Relaxed structures: Ru2Al3

In Ru2Al3, one Ru atom in 10 was replaced by Sb or Bi. All runs used one cell of 25 atoms, in which the atoms and the lattice relaxed.

Sb substituting for Ru in Ru2Al3 (I4/mmm), 1 in 10, relaxed in r2SCAN (our DFT code):
{"group": "I4", "cell": {"a": 6.989, "c": 14.34}, "sites": [["Al", "2a", 0, 0, 0.4077], ["Al", "2a", 0, 0, 0.6002], ["Al", "2a", 0, 0, 0.7888], ["Al", "8c", 0.1051, 0.7054, 0.2934], ["Al", "8c", 0.1062, 0.6765, 0.9005], ["Al", "8c", 0.1098, 0.6742, 0.105], ["Ru", "2a", 0, 0, 0.1981], ["Ru", "8c", 0.1034, 0.699, 0.7083], ["Ru", "8c", 0.1061, 0.6993, 0.4945], ["Sb", "2a", 0, 0, 0.9984]]}

Sb substituting for Ru in Ru2Al3 (I4/mmm), 1 in 10, relaxed in PBEsol (our DFT code):
{"group": "I4", "cell": {"a": 6.987, "c": 14.297}, "sites": [["Al", "2a", 0, 0, 0.408], ["Al", "2a", 0, 0, 0.6001], ["Al", "2a", 0, 0, 0.7888], ["Al", "8c", 0.105, 0.7052, 0.2934], ["Al", "8c", 0.1061, 0.6768, 0.9006], ["Al", "8c", 0.1097, 0.6745, 0.1048], ["Ru", "2a", 0, 0, 0.1976], ["Ru", "8c", 0.1036, 0.6989, 0.708], ["Ru", "8c", 0.1061, 0.6996, 0.4948], ["Sb", "2a", 0, 0, 0.9991]]}

Sb substituting for Ru in Ru2Al3 (I4/mmm), 1 in 10, relaxed in r2SCAN-L (VASP):
{"group": "I4", "cell": {"a": 7.013, "c": 14.308}, "sites": [["Al", "2a", 0, 0, 0.4068], ["Al", "2a", 0, 0, 0.6001], ["Al", "2a", 0, 0, 0.7892], ["Al", "8c", 0.1054, 0.7053, 0.2941], ["Al", "8c", 0.1062, 0.6758, 0.9], ["Al", "8c", 0.1096, 0.6741, 0.105], ["Ru", "2a", 0, 0, 0.198], ["Ru", "8c", 0.1036, 0.699, 0.7084], ["Ru", "8c", 0.1064, 0.6996, 0.4945], ["Sb", "2a", 0, 0, 0.9977]]}

Sb substituting for Ru in Ru2Al3 (I4/mmm), 1 in 10, relaxed in HSE06 (our DFT code):
{"group": "I4", "cell": {"a": 6.96, "c": 14.343}, "sites": [["Al", "2a", 0, 0, 0.4087], ["Al", "2a", 0, 0, 0.6004], ["Al", "2a", 0, 0, 0.7877], ["Al", "8c", 0.105, 0.7054, 0.2927], ["Al", "8c", 0.1072, 0.6758, 0.9006], ["Al", "8c", 0.111, 0.6729, 0.1054], ["Ru", "2a", 0, 0, 0.1979], ["Ru", "8c", 0.1034, 0.699, 0.7086], ["Ru", "8c", 0.1058, 0.6987, 0.4944], ["Sb", "2a", 0, 0, 0.998]]}

Bi substituting for Ru in Ru2Al3 (I4/mmm), 1 in 10, relaxed in r2SCAN (our DFT code):
{"group": "I4", "cell": {"a": 7.032, "c": 14.355}, "sites": [["Al", "2a", 0, 0, 0.4062], ["Al", "2a", 0, 0, 0.5992], ["Al", "2a", 0, 0, 0.7874], ["Al", "8c", 0.1066, 0.7046, 0.2937], ["Al", "8c", 0.1076, 0.6727, 0.8999], ["Al", "8c", 0.1117, 0.6703, 0.1054], ["Bi", "2a", 0, 0, 0.9988], ["Ru", "2a", 0, 0, 0.2018], ["Ru", "8c", 0.1041, 0.6988, 0.7084], ["Ru", "8c", 0.1047, 0.7007, 0.4942]]}

Bi substituting for Ru in Ru2Al3 (I4/mmm), 1 in 10, relaxed in PBEsol (our DFT code):
{"group": "I4", "cell": {"a": 7.028, "c": 14.314}, "sites": [["Al", "2a", 0, 0, 0.4066], ["Al", "2a", 0, 0, 0.5991], ["Al", "2a", 0, 0, 0.7872], ["Al", "8c", 0.1065, 0.7044, 0.2936], ["Al", "8c", 0.1075, 0.673, 0.9], ["Al", "8c", 0.1115, 0.6709, 0.1052], ["Bi", "2a", 0, 0, 0.9994], ["Ru", "2a", 0, 0, 0.2015], ["Ru", "8c", 0.1043, 0.6987, 0.7081], ["Ru", "8c", 0.1051, 0.7009, 0.4945]]}

Bi substituting for Ru in Ru2Al3 (I4/mmm), 1 in 10, relaxed in r2SCAN-L (VASP):
{"group": "I4", "cell": {"a": 7.059, "c": 14.328}, "sites": [["Al", "2a", 0, 0, 0.4058], ["Al", "2a", 0, 0, 0.5992], ["Al", "2a", 0, 0, 0.7877], ["Al", "8c", 0.1073, 0.7047, 0.2944], ["Al", "8c", 0.1075, 0.6714, 0.8993], ["Al", "8c", 0.1116, 0.6704, 0.1054], ["Bi", "2a", 0, 0, 0.998], ["Ru", "2a", 0, 0, 0.2019], ["Ru", "8c", 0.1043, 0.6987, 0.7085], ["Ru", "8c", 0.1055, 0.701, 0.4942]]}

Bi substituting for Ru in Ru2Al3 (I4/mmm), 1 in 10, relaxed in HSE06 (our DFT code):
{"group": "I4", "cell": {"a": 7.002, "c": 14.353}, "sites": [["Al", "2a", 0, 0, 0.4072], ["Al", "2a", 0, 0, 0.5993], ["Al", "2a", 0, 0, 0.7865], ["Al", "8c", 0.1062, 0.7049, 0.293], ["Al", "8c", 0.1083, 0.6724, 0.9001], ["Al", "8c", 0.1128, 0.6695, 0.1057], ["Bi", "2a", 0, 0, 0.9987], ["Ru", "2a", 0, 0, 0.2013], ["Ru", "8c", 0.104, 0.6989, 0.7088], ["Ru", "8c", 0.1041, 0.7003, 0.4941]]}
